Relaxed structures: ZnSiO3

The amount of In in ZnSiO3 was varied, by putting it in place of one Si atom in cells of 40 and 20 atoms. In each cell the atoms and the lattice relaxed.

ZnSiO3 (Pnma), relaxed in PBEsol:
{"group": "Pnma", "cell": {"a": 4.913, "b": 7.002, "c": 4.818}, "sites": [["O", "4c", 0.0373, 0.75, 0.6023], ["O", "8d", 0.2017, 0.5531, 0.1965], ["Si", "4b", 0, 0, 0.5], ["Zn", "4c", 0.0371, 0.25, 0.9916]]}

ZnSiO3 (Pnma), relaxed in r2SCAN+D3(BJ):
{"group": "Pnma", "cell": {"a": 4.897, "b": 6.965, "c": 4.797}, "sites": [["O", "4c", 0.0353, 0.75, 0.6011], ["O", "8d", 0.2023, 0.5523, 0.1973], ["Si", "4b", 0, 0, 0.5], ["Zn", "4c", 0.0374, 0.25, 0.9914]]}

In substituting for Si in ZnSiO3 (Pnma), 12.5% In, relaxed in r2SCAN:
40
Lattice="-5.0115 -0.0627 -4.8747 4.9915 0.0795 -4.8544 -0.1021 -7.149 0.0122" pbc="T T T"
O -1.465 -0.5 -8.324
O -0.363 -5.56 -7.877
Zn 2.279 -1.711 -7.361
In -0.066 -3.562 -7.291
Si -0.015 0.013 -7.297
Zn -2.411 -5.413 -7.22
O 0.231 -1.564 -6.705
O 1.333 -6.624 -6.258
O 1.655 -3.957 -6.253
O -1.206 -6.732 -5.84
O 3.858 -6.704 -5.838
O -1.179 -4.1 -5.642
O -2.246 -1.791 -5.395
O 2.627 -1.676 -5.409
Zn -4.903 -5.46 -4.944
Zn 0.124 -5.395 -4.856
Si -2.562 -3.602 -4.864
Si 2.44 -3.531 -4.853
Zn 4.755 -1.666 -4.851
Si -2.511 -0.027 -4.87
Si 2.491 0.044 -4.859
Zn -0.22 -1.743 -4.783
O -2.877 -5.413 -4.332
O 2.252 -5.386 -4.298
O -3.945 -3.103 -4.085
O 0.846 -3.231 -3.969
O -3.917 -0.472 -3.887
O 1.021 -0.357 -3.869
O 3.224 -3.104 -3.454
O -1.458 -0.381 -3.418
O -1.561 -3.215 -3.315
O -0.292 -5.378 -2.896
Zn -2.37 -5.434 -2.403
Si -0.056 -3.57 -2.426
Zn 2.258 -1.706 -2.45
Si -0.005 0.004 -2.432
O 0.18 -1.762 -1.957
O 1.449 -3.926 -1.537
O 1.346 -6.76 -1.435
O -0.958 -3.91 -0.884

In substituting for Si in ZnSiO3 (Pnma), 12.5% In, relaxed in PBEsol:
40
Lattice="-5.0108 -0.063 -4.8805 4.991 0.081 -4.8602 -0.1032 -7.161 0.0131" pbc="T T T"
O -1.466 -0.506 -8.327
O -0.378 -5.565 -7.891
Zn 2.278 -1.716 -7.37
In -0.067 -3.567 -7.299
Si -0.015 0.014 -7.306
Zn -2.411 -5.418 -7.229
O 0.245 -1.568 -6.707
O 1.333 -6.628 -6.271
O 1.663 -3.966 -6.272
O -1.2 -6.742 -5.84
O 3.862 -6.709 -5.837
O -1.175 -4.119 -5.649
O -2.237 -1.797 -5.403
O 2.637 -1.679 -5.418
Zn -4.905 -5.469 -4.948
Zn 0.125 -5.405 -4.859
Si -2.562 -3.607 -4.869
Si 2.439 -3.535 -4.859
Zn 4.752 -1.666 -4.858
Si -2.51 -0.027 -4.875
Si 2.491 0.045 -4.865
Zn -0.219 -1.746 -4.79
O -2.887 -5.418 -4.335
O 2.24 -5.392 -4.3
O -3.949 -3.096 -4.089
O 0.84 -3.237 -3.983
O -3.924 -0.473 -3.898
O 1.016 -0.362 -3.881
O 3.215 -3.105 -3.445
O -1.466 -0.385 -3.414
O -1.564 -3.217 -3.319
O -0.303 -5.387 -2.901
Zn -2.372 -5.448 -2.41
Si -0.057 -3.576 -2.429
Zn 2.259 -1.704 -2.448
Si -0.005 0.005 -2.435
O 0.19 -1.765 -1.957
O 1.451 -3.935 -1.539
O 1.352 -6.767 -1.444
O -0.953 -3.915 -0.874

In substituting for Si in ZnSiO3 (Pnma), 12.5% In, relaxed in r2SCAN+D3(BJ):
40
Lattice="-4.9977 -0.0608 -4.8596 4.9792 0.0761 -4.8407 -0.0985 -7.1224 0.0111" pbc="T T T"
O -1.463 -0.497 -8.296
O -0.359 -5.539 -7.857
In -0.063 -3.55 -7.27
Zn 2.271 -1.708 -7.341
Si -0.014 0.011 -7.275
Zn -2.397 -5.392 -7.199
O 0.232 -1.561 -6.682
O 1.337 -6.602 -6.244
O 1.654 -3.946 -6.238
O -1.195 -6.707 -5.822
O 3.855 -6.683 -5.819
O -1.171 -4.086 -5.625
O -2.241 -1.784 -5.378
O 2.621 -1.674 -5.393
Zn -4.883 -5.436 -4.931
Si -2.503 -0.027 -4.855
Zn 0.133 -5.375 -4.843
Si -2.553 -3.588 -4.849
Si 2.436 -3.519 -4.84
Zn -0.222 -1.739 -4.767
Zn 4.739 -1.664 -4.837
Si 2.485 0.042 -4.845
O -2.864 -5.391 -4.32
O 2.25 -5.364 -4.287
O -3.935 -3.089 -4.074
O 0.845 -3.221 -3.959
O -3.91 -0.469 -3.877
O 1.017 -0.356 -3.861
O 3.218 -3.092 -3.441
O -1.457 -0.378 -3.405
O -1.557 -3.203 -3.307
O -0.287 -5.358 -2.887
Zn -2.357 -5.413 -2.395
Si -0.054 -3.557 -2.42
Zn 2.249 -1.702 -2.444
Si -0.005 0.004 -2.425
O 0.179 -1.757 -1.952
O 1.449 -3.912 -1.532
O 1.349 -6.736 -1.434
O -0.953 -3.894 -0.88

In substituting for Si in ZnSiO3 (Pnma), 12.5% In, relaxed in HSE06:
40
Lattice="-5.0111 -0.0657 -4.8698 4.9959 0.0803 -4.8543 -0.105 -7.1392 0.0107" pbc="T T T"
O -1.449 -0.501 -8.334
O -0.351 -5.554 -7.874
Zn 2.286 -1.711 -7.361
In -0.064 -3.559 -7.288
Si -0.011 0.011 -7.293
Zn -2.414 -5.406 -7.215
O 0.223 -1.563 -6.702
O 1.321 -6.616 -6.242
O 1.655 -3.949 -6.248
O -1.222 -6.721 -5.856
O 3.845 -6.693 -5.855
O -1.179 -4.084 -5.642
O -2.257 -1.785 -5.389
O 2.622 -1.672 -5.405
Zn -4.901 -5.456 -4.944
Zn 0.123 -5.386 -4.855
Si -2.562 -3.599 -4.861
Si 2.442 -3.526 -4.853
Zn 4.761 -1.665 -4.85
Si -2.509 -0.029 -4.866
Si 2.494 0.044 -4.858
Zn -0.222 -1.742 -4.777
O -2.866 -5.413 -4.332
O 2.261 -5.379 -4.301
O -3.945 -3.113 -4.079
O 0.851 -3.23 -3.963
O -3.901 -0.477 -3.865
O 1.039 -0.358 -3.851
O 3.228 -3.103 -3.457
O -1.44 -0.382 -3.433
O -1.558 -3.215 -3.316
O -0.285 -5.373 -2.892
Zn 2.258 -1.705 -2.453
Zn -2.371 -5.427 -2.399
Si -0.056 -3.566 -2.426
Si -0.004 0.004 -2.431
O 0.172 -1.759 -1.959
O 1.445 -3.917 -1.535
O 1.327 -6.75 -1.418
O -0.963 -3.902 -0.888

In substituting for Si in ZnSiO3 (Pnma), 25% In, spin-polarized, relaxed in r2SCAN:
20
Lattice="-0.0012 -0.0679 4.8949 5.0292 0.182 -0.0021 0.2558 7.5308 -0.0984" pbc="T T T"
Zn 5.04 5.974 -0.068
Zn 0.191 1.695 -0.006
Si 2.567 3.569 0.064
O 2.29 1.905 0.597
O 1.088 4.26 0.622
O 1.348 7.16 0.902
O 3.841 7.219 1.332
O 3.324 4.306 1.409
O 4.788 1.829 1.914
Zn 2.517 5.849 2.305
Si 5.025 0.18 2.45
In 5.118 3.932 2.444
Zn 2.748 1.78 2.529
O 0.504 5.878 2.889
O 1.896 3.31 3.418
O 1.407 0.528 3.503
O 3.918 0.605 3.885
O 3.049 5.961 4.187
O 4.133 3.347 4.253
Si 2.776 7.544 4.769

In substituting for Si in ZnSiO3 (Pnma), 25% In, spin-polarized, relaxed in PBEsol:
20
Lattice="0.0076 -0.0621 4.8987 5.0386 0.1825 0.0071 0.2575 7.5135 -0.0895" pbc="T T T"
Zn 0.192 1.706 -0.012
Zn 5.041 5.946 -0.045
Si 2.577 3.582 0.066
O 2.294 1.895 0.606
O 1.089 4.255 0.63
O 1.36 7.129 0.923
O 3.86 7.182 1.344
O 3.335 4.302 1.428
O 4.793 1.825 1.91
Zn 2.523 5.833 2.323
Si 5.039 0.179 2.461
Zn 2.762 1.792 2.536
In 5.134 3.925 2.456
O 0.519 5.864 2.918
O 1.909 3.315 3.418
O 1.41 0.544 3.513
O 3.928 0.614 3.889
O 3.06 5.939 4.204
O 4.154 3.349 4.262
Si 2.789 7.538 4.792

In substituting for Si in ZnSiO3 (Pnma), 25% In, spin-polarized, relaxed in r2SCAN+D3(BJ):
20
Lattice="-0.0002 -0.0649 4.8882 5.0082 0.1724 -0.0011 0.2419 7.4893 -0.0943" pbc="T T T"
Zn 5.005 5.932 -0.067
Zn 0.194 1.684 0
Si 2.558 3.558 0.059
O 2.274 1.893 0.589
O 1.078 4.239 0.619
O 1.309 7.126 0.889
O 3.306 4.281 1.41
O 3.792 7.18 1.352
O 4.76 1.817 1.919
Zn 2.499 5.813 2.316
Si 5.002 0.17 2.448
In 5.095 3.903 2.442
Zn 2.735 1.765 2.52
O 0.491 5.84 2.882
O 1.894 3.298 3.407
O 1.41 0.517 3.484
O 3.911 0.587 3.894
O 3.023 5.91 4.2
O 4.124 3.328 4.253
Si 2.749 7.499 4.772

In substituting for Si in ZnSiO3 (Pnma), 25% In, spin-polarized, relaxed in HSE06:
20
Lattice="-0.0661 -0.071 4.9363 4.9558 0.1547 -0.0693 0.2109 7.5767 -0.1068" pbc="T T T"
Zn 0.194 1.639 0.05
Si 2.513 3.572 0.033
O 2.24 1.928 0.546
O 0.939 4.22 0.549
O 1.223 7.235 0.831
O 3.667 7.308 1.337
O 3.179 4.33 1.376
O 4.687 1.829 1.916
Zn 2.46 5.899 2.314
Si 4.909 0.156 2.406
In 4.993 3.924 2.389
Zn 2.638 1.741 2.501
O 0.419 5.9 2.839
O 1.866 3.319 3.412
O 1.363 0.478 3.482
O 3.828 0.563 3.904
O 2.922 5.968 4.221
O 4.089 3.366 4.28
Zn 4.896 5.969 4.737
Si 2.635 7.552 4.766
